Relaxed structures: HfVNbN3

In HfVNbN3 at 16 GPa, every V atom was replaced by Cr, Mo or Ru. Each began in the structure of HfVNbN3, and the atoms and the lattice relaxed at 16 GPa within its symmetry.

HfCrNbN3 (Imm2), at 16 GPa, spin-polarized, relaxed in PBEsol (GPAW):
{"group": "Imm2", "cell": {"a": 3.02, "b": 4.3, "c": 9.001}, "sites": [["Cr", "2b", 0, 0.5, 0.3299], ["Hf", "2b", 0, 0.5, 0.0001], ["N", "2a", 0, 0, 0.3334], ["N", "2a", 0, 0, 0.6778], ["N", "2a", 0, 0, 0.989], ["Nb", "2b", 0, 0.5, 0.6698]]}

HfRuNbN3 (Imm2), at 16 GPa, relaxed in PBEsol (GPAW):
{"group": "Imm2", "cell": {"a": 3.094, "b": 4.107, "c": 10.073}, "sites": [["Hf", "2b", 0, 0.5, 0.9877], ["N", "2a", 0, 0, 0.0444], ["N", "2a", 0, 0, 0.3476], ["N", "2a", 0, 0, 0.6537], ["Nb", "2b", 0, 0.5, 0.6847], ["Ru", "2b", 0, 0.5, 0.282]]}
